Relaxed structures: NiCu3

One point defect at a time was put into NiCu3: Cu vacancy (site 1 of 3); Cu vacancy (site 2 of 3); O interstitial. The perfect cell has 32 atoms. Its lattice was held, and the atoms relaxed.

NiCu3 (C2/m), relaxed in r2SCAN:
{"group": "C2/m", "cell": {"a": 5.049, "b": 5.049, "c": 7.422, "beta": 109.89}, "sites": [["Cu", "4e", 0.25, 0.25, 0], ["Cu", "4h", 0, 0.25, 0.5], ["Cu", "4i", 0.1251, 0.5, 0.2502], ["Ni", "4i", 0.1253, 0, 0.2505]]}

NiCu3 (C2/m), relaxed in PBEsol:
{"group": "C2/m", "cell": {"a": 5.031, "b": 5.031, "c": 7.404, "beta": 109.86}, "sites": [["Cu", "4e", 0.25, 0.25, 0], ["Cu", "4h", 0, 0.25, 0.5], ["Cu", "4i", 0.1251, 0.5, 0.2502], ["Ni", "4i", 0.1252, 0, 0.2505]]}

NiCu3 (C2/m), relaxed in r2SCAN+rVV10:
{"group": "C2/m", "cell": {"a": 5.028, "b": 5.028, "c": 7.392, "beta": 109.88}, "sites": [["Cu", "4e", 0.25, 0.25, 0], ["Cu", "4h", 0, 0.25, 0.5], ["Cu", "4i", 0.1251, 0.5, 0.2502], ["Ni", "4i", 0.1253, 0, 0.2505]]}

A neutral Cu vacancy (site 1 of 3) in NiCu3 (C2/m), 32-atom cell, relaxed in r2SCAN:
{"group": "P-1", "cell": {"a": 7.141, "b": 7.141, "c": 7.422, "alpha": 103.92, "beta": 103.92, "gamma": 90.0}, "sites": [["Cu", "1c", 0, 0.5, 0], ["Cu", "1d", 0.5, 0, 0], ["Cu", "1e", 0.5, 0.5, 0], ["Cu", "2i", 0.0615, 0.3068, 0.2464], ["Cu", "2i", 0.0616, 0.8165, 0.246], ["Cu", "2i", 0.1242, 0.625, 0.4994], ["Cu", "2i", 0.1243, 0.125, 0.5002], ["Cu", "2i", 0.2477, 0.2464, 0], ["Cu", "2i", 0.2477, 0.7536, 0.0001], ["Cu", "2i", 0.3743, 0.875, 0.4998], ["Cu", "2i", 0.3744, 0.3749, 0.4999], ["Cu", "2i", 0.4374, 0.6876, 0.7506], ["Cu", "2i", 0.4377, 0.1877, 0.7508], ["Ni", "2i", 0.1865, 0.9376, 0.7509], ["Ni", "2i", 0.1865, 0.4379, 0.7513], ["Ni", "2i", 0.3109, 0.5621, 0.2489], ["Ni", "2i", 0.3111, 0.0625, 0.2495]]}

A neutral Cu vacancy (site 1 of 3) in NiCu3 (C2/m), 32-atom cell, relaxed in PBEsol:
{"group": "P-1", "cell": {"a": 7.115, "b": 7.115, "c": 7.404, "alpha": 103.9, "beta": 103.9, "gamma": 90.0}, "sites": [["Cu", "1c", 0, 0.5, 0], ["Cu", "1d", 0.5, 0, 0], ["Cu", "1e", 0.5, 0.5, 0], ["Cu", "2i", 0.0614, 0.3068, 0.2463], ["Cu", "2i", 0.0616, 0.8165, 0.2459], ["Cu", "2i", 0.1242, 0.625, 0.4993], ["Cu", "2i", 0.1244, 0.125, 0.5002], ["Cu", "2i", 0.2476, 0.2465, 0], ["Cu", "2i", 0.2477, 0.7536, 0.0001], ["Cu", "2i", 0.3743, 0.875, 0.4999], ["Cu", "2i", 0.3744, 0.3749, 0.4999], ["Cu", "2i", 0.4374, 0.6876, 0.7506], ["Cu", "2i", 0.4377, 0.1877, 0.7508], ["Ni", "2i", 0.1864, 0.9377, 0.7512], ["Ni", "2i", 0.1865, 0.4379, 0.7513], ["Ni", "2i", 0.3109, 0.0624, 0.2492], ["Ni", "2i", 0.311, 0.5622, 0.249]]}

A neutral Cu vacancy (site 1 of 3) in NiCu3 (C2/m), 32-atom cell, relaxed in r2SCAN+rVV10:
{"group": "P-1", "cell": {"a": 7.11, "b": 7.11, "c": 7.392, "alpha": 103.92, "beta": 103.92, "gamma": 90.0}, "sites": [["Cu", "1c", 0, 0.5, 0], ["Cu", "1d", 0.5, 0, 0], ["Cu", "1e", 0.5, 0.5, 0], ["Cu", "2i", 0.0614, 0.3066, 0.2462], ["Cu", "2i", 0.0616, 0.8166, 0.2458], ["Cu", "2i", 0.1242, 0.625, 0.4993], ["Cu", "2i", 0.1244, 0.125, 0.5003], ["Cu", "2i", 0.2475, 0.2464, 0], ["Cu", "2i", 0.2476, 0.7537, 0.0001], ["Cu", "2i", 0.3743, 0.8751, 0.5], ["Cu", "2i", 0.3744, 0.3749, 0.4999], ["Cu", "2i", 0.4374, 0.6876, 0.7506], ["Cu", "2i", 0.4377, 0.1876, 0.7508], ["Ni", "2i", 0.1863, 0.9377, 0.7513], ["Ni", "2i", 0.1865, 0.4379, 0.7513], ["Ni", "2i", 0.3108, 0.0624, 0.2492], ["Ni", "2i", 0.3109, 0.5622, 0.249]]}

A neutral Cu vacancy (site 2 of 3) in NiCu3 (C2/m), 32-atom cell, relaxed in r2SCAN:
{"group": "C2", "cell": {"a": 10.099, "b": 10.099, "c": 7.422, "beta": 109.89}, "sites": [["Cu", "2b", 0, 0.1279, 0.5], ["Cu", "2b", 0, 0.6221, 0.5], ["Cu", "2b", 0, 0.8749, 0.5], ["Cu", "4c", 0.0606, 0.2528, 0.2543], ["Cu", "4c", 0.0626, 0.7501, 0.251], ["Cu", "4c", 0.1246, 0.3747, 0.0001], ["Cu", "4c", 0.1248, 0.1254, 0.0007], ["Cu", "4c", 0.1252, 0.6246, 0.9998], ["Cu", "4c", 0.1253, 0.8753, 0], ["Cu", "4c", 0.1837, 0.4971, 0.7462], ["Cu", "4c", 0.1869, 0.9999, 0.7486], ["Cu", "4c", 0.2471, 0.375, 0.5001], ["Cu", "4c", 0.2499, 0.125, 0.4995], ["Ni", "4c", 0.0628, 0.4997, 0.2522], ["Ni", "4c", 0.0637, 0.0009, 0.2519], ["Ni", "4c", 0.1868, 0.2501, 0.7482], ["Ni", "4c", 0.1879, 0.7492, 0.7479]]}

A neutral Cu vacancy (site 2 of 3) in NiCu3 (C2/m), 32-atom cell, relaxed in PBEsol:
{"group": "C2", "cell": {"a": 10.062, "b": 10.062, "c": 7.404, "beta": 109.86}, "sites": [["Cu", "2b", 0, 0.1279, 0.5], ["Cu", "2b", 0, 0.6221, 0.5], ["Cu", "2b", 0, 0.8749, 0.5], ["Cu", "4c", 0.0606, 0.2528, 0.2544], ["Cu", "4c", 0.0626, 0.7501, 0.2509], ["Cu", "4c", 0.1246, 0.3747, 0.0002], ["Cu", "4c", 0.1248, 0.1254, 0.0007], ["Cu", "4c", 0.1252, 0.6246, 0.9998], ["Cu", "4c", 0.1254, 0.8753, 0.0001], ["Cu", "4c", 0.1837, 0.4972, 0.7462], ["Cu", "4c", 0.187, 0.9999, 0.7487], ["Cu", "4c", 0.2471, 0.375, 0.5001], ["Cu", "4c", 0.2499, 0.125, 0.4995], ["Ni", "4c", 0.0627, 0.4996, 0.2523], ["Ni", "4c", 0.0636, 0.0009, 0.2519], ["Ni", "4c", 0.1867, 0.2502, 0.748], ["Ni", "4c", 0.1879, 0.7492, 0.748]]}

A neutral Cu vacancy (site 2 of 3) in NiCu3 (C2/m), 32-atom cell, relaxed in r2SCAN+rVV10:
{"group": "C2", "cell": {"a": 10.056, "b": 10.056, "c": 7.392, "beta": 109.88}, "sites": [["Cu", "2b", 0, 0.128, 0.5], ["Cu", "2b", 0, 0.622, 0.5], ["Cu", "2b", 0, 0.8749, 0.5], ["Cu", "4c", 0.0605, 0.2529, 0.2545], ["Cu", "4c", 0.0626, 0.7501, 0.2509], ["Cu", "4c", 0.1247, 0.3747, 0.0003], ["Cu", "4c", 0.1248, 0.1254, 0.0008], ["Cu", "4c", 0.1252, 0.6246, 0.9999], ["Cu", "4c", 0.1254, 0.8753, 0], ["Cu", "4c", 0.1836, 0.4971, 0.7461], ["Cu", "4c", 0.1869, 0.9999, 0.7486], ["Cu", "4c", 0.247, 0.375, 0.5001], ["Cu", "4c", 0.2499, 0.125, 0.4995], ["Ni", "4c", 0.0627, 0.4995, 0.2525], ["Ni", "4c", 0.0637, 0.0009, 0.2519], ["Ni", "4c", 0.1866, 0.2503, 0.7479], ["Ni", "4c", 0.1879, 0.7492, 0.7479]]}

A neutral O interstitial in NiCu3 (C2/m), 32-atom cell, relaxed in r2SCAN:
{"group": "C2/m", "cell": {"a": 10.099, "b": 10.099, "c": 7.422, "beta": 109.89}, "sites": [["Cu", "4h", 0, 0.1244, 0.5], ["Cu", "4h", 0, 0.3733, 0.5], ["Cu", "4i", 0.1843, 0, 0.7471], ["Cu", "4i", 0.1888, 0.5, 0.7452], ["Cu", "8j", 0.0631, 0.2475, 0.2531], ["Cu", "8j", 0.1226, 0.1224, 0.0005], ["Cu", "8j", 0.1374, 0.3627, 0.9993], ["Cu", "8j", 0.2487, 0.1255, 0.4994], ["Ni", "4i", 0.0627, 0, 0.2517], ["Ni", "4i", 0.0668, 0.5, 0.2659], ["Ni", "8j", 0.186, 0.2497, 0.7434], ["O", "2b", 0, 0.5, 0]]}

A neutral O interstitial in NiCu3 (C2/m), 32-atom cell, relaxed in PBEsol:
{"group": "C2/m", "cell": {"a": 10.062, "b": 10.062, "c": 7.404, "beta": 109.86}, "sites": [["Cu", "4h", 0, 0.1243, 0.5], ["Cu", "4h", 0, 0.3734, 0.5], ["Cu", "4i", 0.1846, 0, 0.7474], ["Cu", "4i", 0.1887, 0.5, 0.7458], ["Cu", "8j", 0.063, 0.2478, 0.2528], ["Cu", "8j", 0.1226, 0.1225, 0.0005], ["Cu", "8j", 0.1372, 0.3629, 0.9994], ["Cu", "8j", 0.2487, 0.1254, 0.4991], ["Ni", "4i", 0.0627, 0, 0.2517], ["Ni", "4i", 0.0669, 0.5, 0.2658], ["Ni", "8j", 0.186, 0.2497, 0.7435], ["O", "2b", 0, 0.5, 0]]}

A neutral O interstitial in NiCu3 (C2/m), 32-atom cell, relaxed in r2SCAN+rVV10:
{"group": "C2/m", "cell": {"a": 10.056, "b": 10.056, "c": 7.392, "beta": 109.88}, "sites": [["Cu", "4h", 0, 0.1243, 0.5], ["Cu", "4h", 0, 0.3732, 0.5], ["Cu", "4i", 0.1844, 0, 0.7472], ["Cu", "4i", 0.1887, 0.5, 0.7453], ["Cu", "8j", 0.063, 0.2477, 0.2529], ["Cu", "8j", 0.1226, 0.1224, 0.0005], ["Cu", "8j", 0.1374, 0.3628, 0.9993], ["Cu", "8j", 0.2486, 0.1255, 0.4992], ["Ni", "4i", 0.0626, 0, 0.2517], ["Ni", "4i", 0.0669, 0.5, 0.2662], ["Ni", "8j", 0.186, 0.2497, 0.7434], ["O", "2b", 0, 0.5, 0]]}
